Relaxed structures: MoB4

Films of MoB4 with (110) faces were cut to different thicknesses. Each has the bulk's composition, and bare surfaces. The in-plane lattice was held at the bulk's, and all atoms relaxed.

The (110) surface of MoB4 (Immm), 12.6 Å film, relaxed in PBEsol:
25
Lattice="4.0706 0 0 -0.0007 4.0706 0 0 0 24.0699" pbc="T T F"
B 0.218 0.966 6.683
B 3.104 3.852 6.683
Mo 1.048 3.022 7.051
B 1.891 0.943 7.343
B 3.127 2.179 7.343
B 0.05 2.772 9.05
B 1.298 4.02 9.05
Mo 2.126 1.945 9.532
B 0.15 1.1 9.976
B 2.97 3.921 9.976
B 1.093 1.722 11.554
B 2.348 2.977 11.554
Mo 3.186 0.885 12.035
B 1.208 0.047 12.516
B 4.023 2.863 12.516
B 2.151 0.669 14.094
B 3.401 1.919 14.094
Mo 0.175 3.895 14.538
B 1.002 1.819 15.02
B 2.251 3.068 15.02
B 0.41 0.826 16.727
B 3.244 3.661 16.727
Mo 1.252 2.818 17.019
B 2.083 0.804 17.387
B 3.267 1.988 17.387

The (110) surface of MoB4 (Immm), 15.2 Å film, relaxed in PBEsol:
30
Lattice="4.0706 0 0 -0.0007 4.0706 0 0 0 26.5981" pbc="T T F"
B 0.218 0.966 6.683
B 3.104 3.852 6.683
Mo 1.047 3.023 7.049
B 1.891 0.944 7.339
B 3.126 2.179 7.339
B 0.052 2.769 9.049
B 1.301 4.018 9.049
Mo 2.126 1.944 9.536
B 0.151 1.098 9.973
B 2.972 3.919 9.973
B 1.096 1.718 11.551
B 2.352 2.974 11.551
Mo 3.186 0.884 12.045
B 1.212 0.041 12.513
B 4.029 2.859 12.513
B 2.151 0.666 14.085
B 3.404 1.919 14.085
Mo 0.176 3.894 14.553
B 1.01 1.803 15.048
B 2.267 3.06 15.048
B 0.39 0.859 16.625
B 3.211 3.68 16.625
Mo 1.236 2.834 17.062
B 2.062 0.76 17.549
B 3.31 2.009 17.549
B 0.236 2.599 19.259
B 1.471 3.834 19.259
Mo 2.316 1.755 19.549
B 0.259 0.926 19.916
B 3.144 3.812 19.916
